Magnetic moments of Er5CoSn3 (P63/mcm)

The starting structure is that of Zr5AgSb3 (P63/mcm), with Zr replaced by Er, Ag replaced by Co, and Sb replaced by Sn.

VASP relaxed the atoms and the lattice in PBE, with PBE PAW potentials (Co, Sn_d, Er_3), a 520 eV cutoff, Gaussian smearing of 0.1 eV and 4×4×4 k-points along the computed cell's own vectors. The spins are collinear and spin–orbit coupling is left out, so no moment has an orbital part. An atom's moment is the part within a sphere round it, so the atoms' moments needn't add up to the cell's. In a test, a search of spin orders like the one below ended with antiparallel spins for three in four known antiferromagnets, and with parallel ones for seven in eight ferromagnets.

Computing times, on virtual CPUs of a shared server
Method | k-points | Work | Runs | Total CPU time
PBE (VASP) | 4×4×4 | 1 cell of 18 atoms, relaxed | 3 | 2.7 h
A total includes any relaxation, mostly from another method's geometry, and further runs for band edges, spin states, other properties or references, whose cells and meshes can differ.

The 4f electrons of Er are frozen in the core, as in Er³⁺, so no computed moment includes theirs. By Hund's rules the free ion has 9 μB, from spin and orbit together, and a crystal's field can lower that. The PBE formation energy is against the pure elements, each relaxed by the same method, and has no fitted corrections. In a test on known compounds, such values lay typically 0.05 eV per atom from measured enthalpies, and over 0.18 in one case of ten. It doesn't show whether the crystal is stable against other compounds.

The crystal is hexagonal, P63/mcm (No. 193), with a = 9.018 Å, c = 6.489 Å. These and the sites are of the conventional cell, and the computed one has 18 atoms.

Element | Site | Position | Spin moment in PBE, without the 4f electrons of Er (μB)
Co | 2b | 0, 0, 0 | 0.39
Sn | 6g | 0, 0.4015, 1/4 | 0.01
Er | 4d | 1/3, 2/3, 0 | 0.00
Er | 6g | 0, 0.2370, 3/4 | −0.05

Property | Method and value
Net spin moment of the 18-atom cell, without the 4f electrons of Er | PBE gives 0.57 μB
Formation energy | PBE gives −0.609 eV/atom
Volume | PBE gives 25.39 Å³ per atom

In PBE the state given has parallel spins, and no gap or one of under 0.1 eV. Its spins started with sizes of 2.5 μB on Co. The crystal was first relaxed from a start with parallel spins, and one other pattern of signs was then tried at that geometry. The first state is the one given. The other had no atom with a moment of 0.1 μB or more, with a net moment of 0.00 μB for this cell, and lay 15 meV per atom of Co above it. An order that wasn't tried may lie lower. The relaxation kept the symmetry of the atoms and their starting spins. Any distortions of under 0.02 Å were then averaged out.